Computed properties of Hf2ZrTaN4 (Cmmm)

Hf2ZrTaN4 was built from Hf2ZrNbN4 (Cmmm; itself made from HfN by substitution) by replacing Nb by Ta.

Method
Structure relaxed by PBEsol in a DFT program. Relaxed separately: the machine-learned potential PET-OMat-S.

Computing times, on virtual CPUs of a shared Intel Xeon (Granite Rapids) server
Method | k-points | One run
PBEsol | 8×8×12 | 2.1 min on 1 CPU
PET-OMat-S | n/a | under 1 s on 1 CPU
One run is the wall time to compute the 8-atom cell from scratch, at fixed geometry with those k-points, plus any analysis of its bands, orbitals and charges, which differs between methods.

The density of states is a broadened average over interpolated bands, and can be 20% or more from the value at the Fermi level itself.

Structure
The crystal is orthorhombic (Cmmm). Its primitive cell in extended XYZ format, in Å:
8
Lattice="0 3.1707 -4.4793 0 3.1707 4.4793 3.1625 0 0" pbc="T T T"
N 0 4.809 0
N 1.581 3.171 -2.275
N 0 1.533 0
N 1.581 3.171 2.275
Zr 1.581 3.171 0
Ta 1.581 0 0
Hf 0 1.585 2.24
Hf 0 1.585 -2.24

Properties
Formation energy (eV/atom): PBEsol gives −1.697, PET-OMat-S gives −1.597
Volume per atom (Å³): PBEsol gives 11.23, PET-OMat-S gives 11.51
Bulk modulus (GPa): PET-OMat-S gives 271
Density of states at E_F (states/eV per atom): PBEsol gives 0.34

It has no band gap in PBEsol.

Stability
At 0 K, PET-OMat-S finds no imaginary vibration in a supercell of 16 atoms.